Relaxed structures: SnGe3

In SnGe3, a fraction x of the Ge atoms was replaced by Si. Every composition used one cell of 12 atoms with 9 of these sites, and the atoms and the lattice relaxed.

SnSiGe2 (P31m), relaxed in PBEsol (GPAW):
{"group": "P31m", "cell": {"a": 7.124, "c": 6.794}, "sites": [["Ge", "1a", 0, 0, 0.0841], ["Ge", "2b", "1/3", "2/3", 0.4327], ["Ge", "3c", 0, 0.3284, 0.5484], ["Si", "1a", 0, 0, 0.4391], ["Si", "2b", "1/3", "2/3", 0.0762], ["Sn", "3c", 0, 0.336, 0.9379]]}
